Relaxed structures: Ga8Te2Se5S

The amount of Br in Ga8Te2Se5S was varied, by putting it in place of one Te atom (site 2 of 2) in cells of 48 and 32 atoms. In each cell the atoms and the lattice relaxed.

Br substituting for Te (site 2 of 2) in Ga8Te2Se5S (P3m1), 16.7% Br, spin-polarized, relaxed in PBE+D3(BJ) (GPAW):
{"group": "P31m", "cell": {"a": 6.625, "c": 32.073}, "sites": [["Br", "1a", 0, 0, 0.9505], ["Ga", "1a", 0, 0, 0.0942], ["Ga", "1a", 0, 0, 0.1709], ["Ga", "1a", 0, 0, 0.5805], ["Ga", "1a", 0, 0, 0.6568], ["Ga", "2b", "1/3", "2/3", 0.0938], ["Ga", "2b", "1/3", "2/3", 0.1706], ["Ga", "2b", "1/3", "2/3", 0.5806], ["Ga", "2b", "1/3", "2/3", 0.6568], ["Ga", "3c", 0, 0.3333, 0.4101], ["Ga", "3c", 0, 0.3333, 0.3336], ["Ga", "3c", 0, 0.3337, 0.8362], ["Ga", "3c", 0, 0.3554, 0.913], ["S", "3c", 0, 0.3338, 0.2011], ["Se", "1a", 0, 0, 0.2973], ["Se", "1a", 0, 0, 0.4463], ["Se", "1a", 0, 0, 0.8007], ["Se", "2b", "1/3", "2/3", 0.2973], ["Se", "2b", "1/3", "2/3", 0.4463], ["Se", "2b", "1/3", "2/3", 0.8001], ["Se", "3c", 0, 0.3324, 0.0573], ["Se", "3c", 0, 0.3334, 0.5443], ["Te", "2b", "1/3", "2/3", 0.9614], ["Te", "3c", 0, 0.3332, 0.7006]]}

Br substituting for Te (site 2 of 2) in Ga8Te2Se5S (P3m1), 25% Br, relaxed in PBE+D3(BJ) (GPAW):
32
Lattice="1.8988 -0.0228 3.3135 1.8977 0.0263 -3.3129 0.0587 64.1769 -0.4754" pbc="T T T"
Ga 1.727 27.008 -3.131
Br 1.806 30.735 -1.929
Te 3.771 54.548 -0.522
Ga 3.746 58.98 -0.482
Ga 3.74 61.421 -0.468
Se 3.65 1.892 0.02
S 3.642 6.512 0.053
Ga 3.607 10.763 0.098
Ga 3.604 13.215 0.116
Se 3.606 17.533 0.129
Ga 1.726 29.011 0.054
Te 3.603 22.572 0.168
Ga 1.855 35.027 0.411
Ga 1.856 37.485 0.427
Se 1.882 41.577 0.49
Se 1.879 46.366 0.528
Ga 1.878 50.679 0.558
Ga 1.874 53.122 0.584
Se 1.849 57.796 0.618
Te 1.841 62.817 0.653
Ga 1.751 3.054 1.138
Ga 1.745 5.511 1.153
Se 1.71 9.584 1.199
Se 1.704 14.373 1.234
Ga 1.707 18.695 1.246
Ga 1.706 21.139 1.281
Se 1.727 25.721 1.315
Se 1.857 33.846 2.605
S 1.856 38.469 2.64
Ga 1.881 42.725 2.702
Ga 1.881 45.177 2.723
Se 1.879 49.497 2.753
